Relaxed structures: Ca5In2

One point defect at a time was put into Ca5In2: Ca vacancy (13-fold site); In vacancy; In interstitial. The perfect cell has 28 atoms. Its lattice was held, and the atoms relaxed.

Ca5In2 (C2/c), relaxed in r2SCAN:
{"group": "C2/c", "cell": {"a": 10.771, "b": 16.108, "c": 7.241, "beta": 132.25}, "sites": [["Ca", "4e", 0, 0.0001, 0.25], ["Ca", "4e", 0, 0.2334, 0.75], ["Ca", "4e", 0, 0.2335, 0.25], ["Ca", "8f", 0.1503, 0.4172, 0.6507], ["In", "8f", 0.246, 0.3769, 0.246]]}

Ca5In2 (C2/c), relaxed in PBEsol:
{"group": "C2/c", "cell": {"a": 10.645, "b": 15.912, "c": 7.128, "beta": 132.04}, "sites": [["Ca", "4e", 0, 0.0001, 0.25], ["Ca", "4e", 0, 0.2332, 0.75], ["Ca", "4e", 0, 0.2334, 0.25], ["Ca", "8f", 0.1513, 0.4169, 0.6516], ["In", "8f", 0.2448, 0.3769, 0.2449]]}

A neutral Ca vacancy (13-fold site) in Ca5In2 (C2/c), 28-atom cell, relaxed in r2SCAN:
27
Lattice="3.9866 8.054 -3.6206 -3.9866 8.054 3.6206 7.9732 0 7.2412" pbc="T T T"
Ca 3.916 8.029 -1.777
In 1.92 6.018 0.019
Ca 1.027 9.235 0.053
Ca 3.987 4.354 1.81
Ca 3.987 8.17 1.81
Ca 0.103 12.329 1.817
Ca -0.101 3.714 2.184
Ca 5.317 1.458 3.548
Ca 9.271 6.569 3.473
Ca 2.883 14.783 3.464
In 2.157 1.921 3.62
In 6.053 6.018 3.602
In -2.087 6.217 3.58
Ca 6.946 9.235 3.567
In 1.83 9.975 3.621
Ca -1.331 9.512 3.694
In 10.001 10.103 3.704
Ca 1.103 6.729 3.777
Ca 4.087 11.768 5.057
Ca 7.973 3.828 5.431
Ca 3.884 4.275 5.424
Ca 4.058 8.029 5.398
Ca 7.973 12.319 5.431
In 5.946 10.103 7.157
In 2.087 6.217 7.282
Ca 6.675 6.569 7.389
Ca 3.987 8.169 9.051

A neutral Ca vacancy (13-fold site) in Ca5In2 (C2/c), 28-atom cell, relaxed in PBEsol:
27
Lattice="3.9531 7.956 -3.5642 -3.9531 7.956 3.5642 7.9061 0 7.1285" pbc="T T T"
Ca 3.885 7.933 -1.748
In 1.896 5.94 0.02
Ca 1.028 9.131 0.048
Ca 3.953 4.303 1.782
Ca 3.953 8.068 1.782
Ca 0.085 12.183 1.784
Ca -0.105 3.666 2.155
Ca 9.193 6.487 3.432
Ca 2.841 14.597 3.415
Ca 5.274 1.446 3.496
In 6.011 5.94 3.544
In -2.054 6.139 3.526
Ca 6.878 9.131 3.517
In 1.813 9.862 3.548
In 2.14 1.907 3.58
Ca -1.321 9.402 3.633
In 9.909 9.978 3.646
Ca 1.112 6.641 3.713
Ca 4.058 11.622 4.973
Ca 7.906 3.766 5.346
Ca 3.868 4.228 5.345
Ca 4.021 7.933 5.312
Ca 7.906 12.174 5.346
In 5.903 9.978 7.046
In 2.054 6.139 7.167
Ca 6.619 6.487 7.26
Ca 3.953 8.06 8.911

A neutral In vacancy in Ca5In2 (C2/c), 28-atom cell, relaxed in r2SCAN:
27
Lattice="3.9866 8.054 -3.6206 -3.9866 8.054 3.6206 7.9732 0 7.2412" pbc="T T T"
Ca 4.059 8.107 -1.847
Ca 1.158 9.37 -0.333
In 1.935 6.127 0.029
Ca -0.122 12.464 1.728
Ca 0.002 3.715 1.787
Ca 3.928 4.315 1.834
Ca 3.976 7.998 1.771
Ca 3.818 11.694 1.845
Ca -0.915 9.285 3.528
Ca 2.817 14.827 3.542
In -1.9 6.067 3.631
In 6.002 6.052 3.601
Ca 9.142 6.772 3.618
Ca 6.713 9.415 3.573
In 9.883 10.058 3.616
In 2.039 2.035 3.656
Ca 1.299 6.401 3.724
Ca 5.188 1.353 3.905
Ca 7.96 3.781 5.44
Ca 3.965 11.842 5.438
Ca 7.954 12.404 5.42
Ca 4.003 4.316 5.472
Ca 4.023 8.052 5.47
In 1.95 6.123 7.226
Ca 6.772 6.706 7.344
In 6.015 10.058 7.255
Ca 4.022 8.082 9.101

A neutral In vacancy in Ca5In2 (C2/c), 28-atom cell, relaxed in PBEsol:
27
Lattice="3.9531 7.956 -3.5642 -3.9531 7.956 3.5642 7.9061 0 7.1285" pbc="T T T"
Ca 4.015 7.995 -1.813
Ca 1.163 9.269 -0.292
In 1.913 6.048 0.026
Ca 3.947 7.908 1.746
Ca -0.118 12.296 1.71
Ca 0 3.671 1.763
Ca 3.893 4.267 1.807
Ca 3.81 11.574 1.812
In 5.96 5.983 3.537
Ca -0.949 9.179 3.512
Ca 6.667 9.304 3.527
Ca 2.782 14.644 3.507
In 2.026 2.009 3.598
In -1.883 5.979 3.583
Ca 1.289 6.345 3.642
Ca 9.083 6.678 3.561
In 9.804 9.936 3.559
Ca 5.152 1.34 3.826
Ca 7.889 12.251 5.334
Ca 7.897 3.73 5.352
Ca 3.968 4.268 5.379
Ca 3.977 7.953 5.377
Ca 3.926 11.698 5.354
In 1.922 6.038 7.113
In 5.969 9.935 7.127
Ca 6.704 6.619 7.201
Ca 3.992 7.979 8.952

A neutral In interstitial in Ca5In2 (C2/c), 28-atom cell, relaxed in r2SCAN:
29
Lattice="3.9866 8.054 -3.6206 -3.9866 8.054 3.6206 7.9732 0 7.2412" pbc="T T T"
Ca 4.082 8.229 -1.845
Ca 1.257 9.646 -0.747
In 1.842 6.389 -0.144
Ca 6.647 6.972 0.239
In 5.889 10.295 0.228
In 2.681 1.697 0.947
Ca 0.062 4.148 1.827
Ca 3.815 4.563 1.818
Ca 3.595 8.201 1.869
Ca 3.623 11.856 1.888
Ca -0.087 12.315 1.922
Ca -0.259 8.48 1.972
In 5.884 6.326 3.504
Ca 6.661 9.62 3.516
Ca 9.156 6.97 3.582
Ca 5.173 1.603 3.8
In -1.963 6.199 3.773
In 1.726 10.16 3.919
In 5.879 14.383 3.863
Ca 1.086 6.823 4.474
Ca 8.329 3.701 5.545
Ca 3.889 4.514 5.466
Ca 3.953 8.342 5.509
Ca 3.876 12.061 5.538
Ca 7.915 12.646 5.498
Ca 6.685 6.625 6.586
In 6.092 10.169 6.979
In 5.902 2.324 7.095
Ca 4.175 8.272 9.135

A neutral In interstitial in Ca5In2 (C2/c), 28-atom cell, relaxed in PBEsol:
29
Lattice="3.9531 7.956 -3.5642 -3.9531 7.956 3.5642 7.9061 0 7.1285" pbc="T T T"
Ca 4.023 8.12 -1.804
Ca 1.262 9.55 -0.706
In 1.811 6.307 -0.116
Ca 6.595 6.881 0.198
In 5.834 10.177 0.228
In 2.627 1.667 0.91
Ca 0.051 4.086 1.794
Ca 3.777 4.499 1.798
Ca 3.585 8.111 1.843
Ca -0.246 8.362 1.935
Ca 3.597 11.713 1.877
Ca -0.096 12.163 1.895
In 5.84 6.244 3.447
Ca 9.075 6.891 3.53
Ca 6.603 9.514 3.475
Ca 5.125 1.578 3.727
In -1.932 6.151 3.731
In 5.828 14.202 3.793
In 1.693 10.032 3.857
Ca 1.139 6.674 4.341
Ca 8.245 3.679 5.442
Ca 3.871 4.453 5.389
Ca 3.91 8.244 5.427
Ca 7.856 12.51 5.416
Ca 3.837 11.914 5.453
Ca 6.61 6.545 6.5
In 6.049 10.054 6.869
In 5.858 2.299 6.987
Ca 4.147 8.187 8.997
